Sc2Fe5CoB2 (P4/mbm)

The starting structure is that of Sc2FeRh5B2 (P4/mbm), with Fe replaced by Co, and Rh replaced by Fe.

VASP relaxed the atoms and the lattice in PBE, with PBE PAW potentials (B, Sc_sv, Fe_pv, Co), a 520 eV cutoff, Gaussian smearing of 0.1 eV and 3×3×9 k-points along the computed cell's own vectors. The spins are collinear and spin–orbit coupling is left out, so no moment has an orbital part. An atom's moment is the part within a sphere round it, so the atoms' moments needn't add up to the cell's. In a test, such moments on V to Ni lay typically 0.2 to 0.4 μB from measured ordered moments. In a test, a search of spin orders like the one below ended with antiparallel spins for three in four known antiferromagnets, and with parallel ones for seven in eight ferromagnets.

Computing times, on virtual CPUs of a shared Intel Xeon server
Method | k-points | Work | Runs | Total CPU time
PBE (VASP) | 3×3×9 | 1 cell of 20 atoms, relaxed | 5 | 3.3 h
A total includes any relaxation, mostly from another method's geometry, and further runs for band edges, spin states, other properties or references, whose cells and meshes can differ.

The PBE formation energy is against the pure elements, each relaxed by the same method, and has no fitted corrections. In a test on known compounds, such values lay typically 0.05 eV per atom from measured enthalpies, and over 0.18 in one case of ten. It doesn't show whether the crystal is stable against other compounds.

Property | Method and value
Net spin moment of the 20-atom cell | PBE gives 17.38 μB
Formation energy | PBE gives −0.287 eV/atom
Volume | PBE gives 11.45 Å³ per atom

In PBE the state given has parallel spins, and no gap or one of under 0.1 eV. Its spins started with sizes of 3 μB on Fe and 2.5 μB on Co. The crystal was first relaxed from a start with parallel spins, and two other patterns of signs were then tried at that geometry. The first state is the one given. The nearest other had parallel spins, with a net moment of 16.70 μB for this cell, and lay within 1 meV per atom of Co or Fe of it, above or below. So small a difference leaves the true order open. The relaxation kept the symmetry of the atoms and their starting spins. Any distortions of under 0.02 Å were then averaged out.

The crystal is tetragonal, P4/mbm (No. 127), with a = 8.698 Å, c = 3.026 Å. These and the sites are of the conventional cell, and the computed one has 20 atoms.

Element | Site | Position | Spin moment in PBE (μB)
B | 4g | 0.1222, 0.3778, 0 | −0.11
Sc | 4g | 0.3261, 0.1739, 0 | −0.31
Fe | 8j | 0.0670, 0.2145, 1/2 | 1.82
Fe | 2c | 0, 1/2, 1/2 | 0.90
Co | 2a | 0, 0, 0 | 1.75